Relaxed structures: NbSn2PtS8

In NbSn2PtS8, every S atom was replaced by Se or Te. Each began in the structure of NbSn2PtS8, and the atoms and the lattice relaxed within its symmetry.

NbSn2PtS8 (P2/m), relaxed in rev-vdW-DF2 (VASP):
{"group": "P2/m", "cell": {"a": 5.666, "b": 7.18, "c": 6.372, "beta": 90.33}, "sites": [["Nb", "1b", 0, 0.5, 0], ["Pt", "1a", 0, 0, 0], ["S", "2m", 0.2471, 0, 0.3066], ["S", "2n", 0.2567, 0.5, 0.3204], ["S", "4o", 0.244, 0.2443, 0.8489], ["Sn", "2k", 0, 0.2478, 0.5]]}

NbSn2PtSe8 (P2/m), unstable to distortion according to a learned potential, relaxed in rev-vdW-DF2 (VASP):
{"group": "P2/m", "cell": {"a": 5.82, "b": 7.517, "c": 6.715, "beta": 90.31}, "sites": [["Nb", "1b", 0, 0.5, 0], ["Pt", "1a", 0, 0, 0], ["Se", "2m", 0.2573, 0, 0.3046], ["Se", "2n", 0.2693, 0.5, 0.3148], ["Se", "4o", 0.2533, 0.2456, 0.8497], ["Sn", "2k", 0, 0.2482, 0.5]]}

NbSn2PtTe8 (P2/m), unstable to distortion according to a learned potential, relaxed in rev-vdW-DF2 (VASP):
{"group": "P2/m", "cell": {"a": 5.808, "b": 8.173, "c": 7.431, "beta": 91.2}, "sites": [["Nb", "1b", 0, 0.5, 0], ["Pt", "1a", 0, 0, 0], ["Sn", "2k", 0, 0.2503, 0.5], ["Te", "2m", 0.2727, 0, 0.3007], ["Te", "2n", 0.2935, 0.5, 0.301], ["Te", "4o", 0.2627, 0.247, 0.8541]]}

NbSn2PtSe8 (P2/m), held on the lattice of NbSn2PtS8, relaxed in r2SCAN+D3(BJ) (VASP):
{"group": "P2/m", "cell": {"a": 5.741, "b": 7.157, "c": 6.313, "beta": 90.23}, "sites": [["Nb", "1b", 0, 0.5, 0], ["Pt", "1a", 0, 0, 0], ["Se", "2m", 0.2673, 0, 0.3126], ["Se", "2n", 0.2783, 0.5, 0.3222], ["Se", "4o", 0.2647, 0.245, 0.8456], ["Sn", "2k", 0, 0.2486, 0.5]]}

NbSn2PtSe8 (P2/m), held on the lattice of NbSn2PtS8, relaxed in rev-vdW-DF2 (VASP):
{"group": "P2/m", "cell": {"a": 5.666, "b": 7.18, "c": 6.372, "beta": 90.33}, "sites": [["Nb", "1b", 0, 0.5, 0], ["Pt", "1a", 0, 0, 0], ["Se", "2m", 0.2757, 0, 0.3114], ["Se", "2n", 0.2867, 0.5, 0.317], ["Se", "4o", 0.2715, 0.2466, 0.847], ["Sn", "2k", 0, 0.2487, 0.5]]}
